SrMgC2O6 (Pmc21)

SrMgC2O6 was modelled from SrCaC2O6 (Pmc21) by replacing Ca by Mg.

Method
r2SCAN: meta-GGA DFT (VASP), gave the structure
HSE03: hybrid DFT (VASP), at the r2SCAN geometry
PBE: plane-wave DFT (VASP), relaxed for itself

Computing times, on virtual CPUs of a shared server
Method | k-points | One run
r2SCAN (VASP) | 4×3×3 | not given
r2SCAN (GPAW) | 4×3×3 | 21 min on 8 CPUs
PBE (VASP) | 4×3×3 | not given
TPSS (Quantum ESPRESSO) | 4×3×3 | not given
HSE03 (VASP) | 2×2×2 | not given
One run is the wall time to compute the 20-atom cell from scratch, at fixed geometry with those k-points, plus any analysis of its bands, orbitals and charges, which differs between methods.

The HSE03 k-mesh misses a band edge, which was reached by a step of 0.09 eV along the r2SCAN bands. The formation energy's elemental references include diamond-cubic C. In PBE, the conduction edge lies off the points of symmetry and was only roughly located, which at times puts the electron mass 10% or more off.

Properties
Band gap (eV): r2SCAN gives 5.00, HSE03 gives 6.01, PBE gives 4.27
Formation energy (eV/atom): r2SCAN gives −2.277, PBE gives −2.112
Volume per atom (Å³): r2SCAN gives 11.19, PBE gives 11.68
Bulk modulus (GPa): PBE gives 64
Harmonic-mean electron mass (m_e): r2SCAN gives 2.028, PBE gives 1.479

In r2SCAN the gap is nearly direct; the valence edge is mainly O p; the conduction edge is mainly C p and O p.

Stability
At 0 K, PBE finds no imaginary vibration at the zone centre.

Structure
The crystal is orthorhombic (Pmc21). Its primitive cell in extended XYZ format, in Å:
20
Lattice="5.0531 0 0 0 6.4943 0 0 0 6.8209" pbc="T T T"
C 2.527 6.184 0.547
C 2.527 0.31 3.958
C 0 3.822 2.283
C 0 2.672 5.693
O 3.924 3.192 2.022
O 1.431 5.504 0.395
O 3.924 3.302 5.432
O 1.129 3.192 2.022
O 0 4.952 2.814
O 3.622 5.504 0.395
O 3.622 0.99 3.806
O 2.527 0.914 0.895
O 1.129 3.302 5.432
O 0 1.542 6.225
O 2.527 5.581 4.305
O 1.431 0.99 3.806
Mg 2.527 2.865 3.777
Mg 2.527 3.629 0.367
Sr 0 0.771 1.724
Sr 0 5.723 5.135